Crystal record: LaPd3RhHg (R3m)

LaPd3RhHg was built from LaPd4Zn (Cmmm; itself a constructed crystal) by relaxing it anew from a structure of space group F-43m, then replacing Zn by Hg, then replacing 25% of the Pd by Rh in an ordered pattern.

Structure relaxed by r2SCAN in the program VASP. Also run on that structure: the hybrid HSE06 (VASP) and PBEsol+SOC (VASP). Relaxed separately: PBEsol (Quantum ESPRESSO).

Computing times, on virtual CPUs of a shared Intel Xeon server
Method | k-points | One run
r2SCAN (VASP) | 8×8×8 | not given
r2SCAN (GPAW) | 8×8×8 | 2.5 min on 8 CPUs
PBEsol (Quantum ESPRESSO) | 8×8×8 | not given
PBEsol+SOC (VASP) | 8×8×8 | not given
revTPSS (VASP) | 8×8×8 | not given
HSE06 (VASP) | 6×6×6 | not given
HSEsol (VASP) | 6×6×6 | not given
One run is the wall time to compute the 6-atom cell from scratch, at fixed geometry with those k-points, plus any analysis of its bands, orbitals and charges, which differs between methods. HSE06 (VASP) takes its exact exchange from every second k-point along each axis. HSEsol (VASP) takes its exact exchange from every second k-point along each axis.

HSE06 tends to make a metal's bands too wide and its moments too large, so a GGA is often nearer to measurement. The density of states is a broadened average over interpolated bands, and can be 20% or more from the value at the Fermi level itself.

The crystal is trigonal (R3m). Its primitive cell in extended XYZ format, in Å:
6
Lattice="0 3.8046 3.8046 3.8293 -0.0247 3.8293 3.8046 3.8046 0" pbc="T T T"
Hg 5.728 5.686 5.728
Rh 4.772 2.837 4.772
Pd 4.763 4.74 2.869
Pd 2.869 2.847 2.869
Pd 2.869 4.74 4.763
La 3.823 -0.018 3.823

Method | Formation energy (eV/atom) | Volume per atom (Å³) | Density of states within 0.4 eV of E_F (states/eV per atom)
r2SCAN | −0.565 | 18.54 | 0.69
HSE06 | n/a | n/a | 0.37
PBEsol | −0.526 | 17.96 | 0.75
PBEsol+SOC | n/a | n/a | 0.80

It has no band gap in r2SCAN, and the states at the Fermi level are mainly Pd d and Rh d. It has none in HSE06 or HSEsol either.

At 0 K, the machine-learned potential MACE-MPA-0 finds no imaginary vibration in a supercell of 48 atoms. Its r2SCAN energy of mixing from LaPd4Hg and LaRh4Hg in the F-43m structure is +28 meV/atom.